Crystal record: BaCdO2 (P3121)

This crystal was modelled from BaZnO2 (P3121) by replacing Zn by Cd.

The geometry is from HSE06 (VASP, 520 eV cutoff) under symmetry constraints. Single-point runs followed with r2SCAN+rVV10 (VASP). Values from r2SCAN (VASP) and the machine-learned potential SevenNet-0 follow a separate relaxation.

Computing times, on virtual CPUs of a shared Intel Xeon server
Method | k-points | One run
HSE06 (VASP) | 2×2×2 | 3.7 min on 8 CPUs
r2SCAN (VASP) | 5×5×4 | 3.6 min on 8 CPUs
r2SCAN+rVV10 (VASP) | 5×5×4 | 17 min on 4 CPUs
DD-RSH-CAM (VASP) | 3×3×2 | 4.3 min on 16 CPUs
SevenNet-0 | n/a | under 1 s on 1 CPU
One run is the wall time to compute the 12-atom cell from scratch, at fixed geometry with those k-points, plus any analysis of its bands, orbitals and charges, which differs between methods. One run of DD-RSH-CAM (VASP) leaves out the run for its permittivity. Semilocal runs correct the energies, forces and stresses of HSE06 (VASP) for a coarse k-mesh, and a single run's time leaves them out.

The HSE06 k-mesh is coarse, which can put its gap about 0.1 eV off.

Band gap (eV): HSE06 gives 3.02, r2SCAN gives 2.08, r2SCAN+rVV10 gives 2.04
Formation energy (eV/atom): HSE06 gives −1.847, r2SCAN gives −2.015
Volume per atom (Å³): HSE06 gives 19.74, r2SCAN gives 19.73, SevenNet-0 gives 20.63

In HSE06 the gap is nearly direct; the conduction edge is mainly Cd s, O p and O s. The hybrid DD-RSH-CAM in the program VASP disagrees on the band gap, giving 3.96 eV.

At 0 K, SevenNet-0 finds a vibration that is very soft or unstable.

data_BaCdO2
_symmetry_space_group_name_H-M 'P3121'
_symmetry_Int_Tables_number 152
_cell_length_a 6.157
_cell_length_b 6.157
_cell_length_c 7.213
_cell_angle_alpha 90
_cell_angle_beta 90
_cell_angle_gamma 120
loop_
_atom_site_label
_atom_site_fract_x
_atom_site_fract_y
_atom_site_fract_z
O1 0.6644 0.0718 0.0632
Cd1 0 0.3914 0.1667
Ba1 0.3515 0 0.3333

Ba has 4 O at 2.60 to 2.62 Å; Cd has 4 O at 2.15 to 2.24 Å.